Crystal record: Cs2PbHgBr6 (P4/mmm)

The starting structure is that of CsPbBr3 (Pm-3m), with 1/2 of the Pb replaced by Hg in one ordered arrangement.

VASP relaxed the cell in PBE, with PBE PAW potentials (Br, Cs_sv, Hg, Pb_d), a 450 eV cutoff, Gaussian smearing of 0.1 eV. A copy was also relaxed with the machine-learned potential SevenNet-0.

Computing times, on virtual CPUs of a shared server
Method | k-points | One run
PBE (VASP) | 6×6×3 | 4.6 min on 1 CPU
SevenNet-0 | n/a | under 1 s on 1 CPU
One run is the wall time to compute the 10-atom cell from scratch, at fixed geometry with those k-points, plus any analysis of its bands, orbitals and charges, which differs between methods.

A machine-learned potential finds that this structure, once disturbed, distorts and gains at least 22 meV per atom. The density of states is a broadened average over interpolated bands, and can be 20% or more from the value at the Fermi level itself. The orbitals' densities at the program's own Fermi level add up to more than the PBE density of states. Two such values in three are over 10% too low, and some by half. The formation energy's elemental references include the Br2 molecule.

data_Cs2PbHgBr6
_symmetry_space_group_name_H-M 'P4/mmm'
_symmetry_Int_Tables_number 123
_cell_length_a 5.901
_cell_length_b 5.901
_cell_length_c 11.513
_cell_angle_alpha 90
_cell_angle_beta 90
_cell_angle_gamma 90
loop_
_atom_site_label
_atom_site_fract_x
_atom_site_fract_y
_atom_site_fract_z
Br1 0.5 0.5 0.2622
Br2 0 0.5 0
Br3 0 0.5 0.5
Cs1 0 0 0.2698
Hg1 0.5 0.5 0.5
Pb1 0.5 0.5 0

At 0 K, SevenNet-0 finds a vibration that is very soft or unstable.

Formation energy (eV/atom): PBE gives −1.232, SevenNet-0 gives −1.265
Volume per atom (Å³): PBE gives 40.09, SevenNet-0 gives 40.08
Bulk modulus (GPa): SevenNet-0 gives 21
Density of states at E_F (states/eV per atom): PBE gives 0.02

It has no band gap in PBE.